Relaxed structures: PtSeTe

Sheets with different numbers of (0001) layers were taken from layered PtSeTe, stacked as in the bulk. Each sheet stands free in vacuum, and its atoms and in-plane lattice relaxed.

A sheet of PtSeTe (P3m1), 1 layer, relaxed in PBE+D3(BJ) (VASP):
3
Lattice="3.8443 0 0 -1.9222 3.3293 0 0 0 15.6549" pbc="T T F"
Te 0 0 6.468
Pt 0 2.22 7.895
Se 1.922 1.11 9.2

A sheet of PtSeTe (P3m1), 2 layers, relaxed in PBE+D3(BJ) (VASP):
6
Lattice="3.8754 0 0 -1.9377 3.3562 0 0 0 20.8271" pbc="T T F"
Te 0 0 6.555
Pt 0 2.237 8.003
Se 1.938 1.119 9.261
Te 0 0 11.588
Pt 0 2.237 12.97
Se 1.938 1.119 14.267

A sheet of PtSeTe (P3m1), 3 layers, relaxed in PBE+D3(BJ) (VASP):
9
Lattice="3.8929 0 0 -1.9464 3.3713 0 0 0 25.9993" pbc="T T F"
Te 0 0 6.676
Pt 0 2.248 8.111
Se 1.946 1.124 9.368
Te 0 0 11.675
Pt 0 2.248 13.077
Se 1.946 1.124 14.337
Te 0 0 16.655
Pt 0 2.248 18.027
Se 1.946 1.124 19.314

A sheet of PtSeTe (P3m1), 5 layers, relaxed in PBE+D3(BJ) (VASP):
15
Lattice="3.9053 0 0 -1.9526 3.3821 0 0 0 36.3437" pbc="T T F"
Te 0 0 6.953
Pt 0 2.255 8.376
Se 1.953 1.127 9.631
Te 0 0 11.92
Pt 0 2.255 13.318
Se 1.953 1.127 14.578
Te 0 0 16.846
Pt 0 2.255 18.246
Se 1.953 1.127 19.505
Te 0 0 21.779
Pt 0 2.255 23.175
Se 1.953 1.127 24.429
Te 0 0 26.74
Pt 0 2.255 28.103
Se 1.953 1.127 29.384
